Crystal record: Y2Mn2Ga (Cmmm)

This crystal was built from Y2Cu2Ga (Cmmm) by replacing Cu by Mn.

We optimised the atoms and lattice with plane-wave r2SCAN in our DFT code, keeping the symmetry. For comparison we relaxed it with the hybrid HSE06 (our DFT code) and PBEsol (our DFT code).

Computing times, on virtual CPUs of a shared AMD EPYC server
Method | k-points | One run
r2SCAN (our DFT code) | 10×10×11 | 67 s on 1 CPU
PBEsol (our DFT code) | 10×10×11 | 46 s on 1 CPU
r2SCAN+rVV10 (our DFT code) | 10×10×11 | 47 s on 1 CPU
TM (VASP) | 10×10×11 | not given
HSE06 (our DFT code) | 8×8×9 | 48 s on 6 CPUs
HSEsol (our DFT code) | 8×8×9 | 43 s on 6 CPUs
One run is the wall time to compute the 5-atom cell from scratch, at fixed geometry with those k-points, plus any analysis of its bands, orbitals and charges, which differs between methods.

The cell's proportions changed by 44% as it relaxed. The properties listed below are for a state with no moment on Mn. The formation energy's elemental references include antiferromagnetic fcc Mn. HSE06 tends to make a metal's bands too wide and its moments too large, so a GGA is often nearer to measurement. The density of states is a broadened average over interpolated bands, and can be 20% or more from the value at the Fermi level itself.

data_Y2Mn2Ga
_symmetry_space_group_name_H-M 'Cmmm'
_symmetry_Int_Tables_number 65
_cell_length_a 3.458
_cell_length_b 12.863
_cell_length_c 4.4
_cell_angle_alpha 90
_cell_angle_beta 90
_cell_angle_gamma 90
loop_
_atom_site_label
_atom_site_fract_x
_atom_site_fract_y
_atom_site_fract_z
Mn1 0 0.2967 0.5
Ga1 0 0.5 0.5
Y1 0 0.1324 0

Property | Method and value
Formation energy (eV/atom) | r2SCAN gives 0.043, HSE06 gives 0.659, PBEsol gives −0.147
Volume per atom (Å³) | r2SCAN gives 19.57, HSE06 gives 19.42, PBEsol gives 18.97
Bulk modulus (GPa) | HSE06 gives 89, PBEsol gives 91
Density of states at E_F (states/eV per atom) | r2SCAN gives 0.82, HSE06 gives 0.55, PBEsol gives 0.88

It has no band gap in r2SCAN, and the states at the Fermi level are mainly Mn d and Y d. It has none in HSE06 or HSEsol either. The machine-learned potential MACE-MPA-0 disagrees on the bulk modulus, giving 61 GPa.

At 0 K, r2SCAN finds no imaginary vibration at the zone centre, though HSE06 finds it unstable, with imaginary vibration at the zone centre (down to 128i cm⁻¹). In r2SCAN it is unstable against its elements.